Relaxed structures: Hf3Co3Ga

In Hf3Co3Ga, one Ga atom in 6 was replaced by Si or Sn. All runs used one cell of 42 atoms, in which the atoms and the lattice relaxed.

Si substituting for Ga in Hf3Co3Ga (Cmcm), 1 in 6, relaxed in r2SCAN:
{"group": "C2/m", "cell": {"a": 9.115, "b": 11.761, "c": 12.067, "beta": 90.4}, "sites": [["Co", "4i", 0.0871, 0.5, 0.0949], ["Co", "4i", 0.0889, 0.5, 0.4062], ["Co", "4i", 0.2359, 0.5, 0.2514], ["Co", "8j", 0.0871, 0.1619, 0.0913], ["Co", "8j", 0.0897, 0.1667, 0.4057], ["Co", "8j", 0.237, 0.1667, 0.2491], ["Ga", "2c", 0, 0, 0.5], ["Ga", "4g", 0, 0.3322, 0], ["Ga", "4h", 0, 0.3332, 0.5], ["Hf", "4i", 0.0106, 0, 0.2484], ["Hf", "4i", 0.2039, 0.5, 0.6066], ["Hf", "4i", 0.2053, 0.5, 0.8954], ["Hf", "8j", 0.0104, 0.3322, 0.2496], ["Hf", "8j", 0.2038, 0.1666, 0.606], ["Hf", "8j", 0.205, 0.1652, 0.8937], ["Si", "2a", 0, 0, 0]]}

Si substituting for Ga in Hf3Co3Ga (Cmcm), 1 in 6, relaxed in PBEsol:
{"group": "C2/m", "cell": {"a": 9.093, "b": 11.661, "c": 12.004, "beta": 90.41}, "sites": [["Co", "4i", 0.0864, 0.5, 0.0954], ["Co", "4i", 0.0881, 0.5, 0.4058], ["Co", "4i", 0.2364, 0.5, 0.2513], ["Co", "8j", 0.0865, 0.1623, 0.092], ["Co", "8j", 0.089, 0.1666, 0.4052], ["Co", "8j", 0.2375, 0.1667, 0.2491], ["Ga", "2c", 0, 0, 0.5], ["Ga", "4g", 0, 0.3323, 0], ["Ga", "4h", 0, 0.3332, 0.5], ["Hf", "4i", 0.0111, 0, 0.2486], ["Hf", "4i", 0.204, 0.5, 0.6066], ["Hf", "4i", 0.2054, 0.5, 0.8953], ["Hf", "8j", 0.0111, 0.3322, 0.2496], ["Hf", "8j", 0.204, 0.1666, 0.606], ["Hf", "8j", 0.2051, 0.1652, 0.8937], ["Si", "2a", 0, 0, 0]]}

Sn substituting for Ga in Hf3Co3Ga (Cmcm), 1 in 6, relaxed in r2SCAN:
{"group": "C2/m", "cell": {"a": 9.108, "b": 11.93, "c": 12.072, "beta": 90.15}, "sites": [["Co", "4i", 0.0901, 0.5, 0.0947], ["Co", "4i", 0.0906, 0.5, 0.4068], ["Co", "4i", 0.2393, 0.5, 0.2513], ["Co", "8j", 0.0905, 0.1667, 0.4071], ["Co", "8j", 0.0934, 0.1727, 0.0968], ["Co", "8j", 0.2407, 0.1659, 0.2524], ["Ga", "2c", 0, 0, 0.5], ["Ga", "4g", 0, 0.3343, 0], ["Ga", "4h", 0, 0.3333, 0.5], ["Hf", "4i", 0.0124, 0, 0.2536], ["Hf", "4i", 0.1986, 0.5, 0.8913], ["Hf", "4i", 0.202, 0.5, 0.6053], ["Hf", "8j", 0.0135, 0.3333, 0.2513], ["Hf", "8j", 0.2023, 0.1668, 0.6058], ["Hf", "8j", 0.2046, 0.1694, 0.892], ["Sn", "2a", 0, 0, 0]]}

Sn substituting for Ga in Hf3Co3Ga (Cmcm), 1 in 6, relaxed in PBEsol:
{"group": "C2/m", "cell": {"a": 9.087, "b": 11.818, "c": 12.014, "beta": 90.15}, "sites": [["Co", "4i", 0.0892, 0.5, 0.0952], ["Co", "4i", 0.0898, 0.5, 0.4065], ["Co", "4i", 0.2397, 0.5, 0.2514], ["Co", "8j", 0.0898, 0.1668, 0.4068], ["Co", "8j", 0.0927, 0.1729, 0.0976], ["Co", "8j", 0.2412, 0.1658, 0.2525], ["Ga", "2c", 0, 0, 0.5], ["Ga", "4g", 0, 0.3345, 0], ["Ga", "4h", 0, 0.3334, 0.5], ["Hf", "4i", 0.0131, 0, 0.2535], ["Hf", "4i", 0.1993, 0.5, 0.8913], ["Hf", "4i", 0.2024, 0.5, 0.6052], ["Hf", "8j", 0.0141, 0.3334, 0.2513], ["Hf", "8j", 0.2025, 0.1667, 0.6059], ["Hf", "8j", 0.2044, 0.1691, 0.8921], ["Sn", "2a", 0, 0, 0]]}
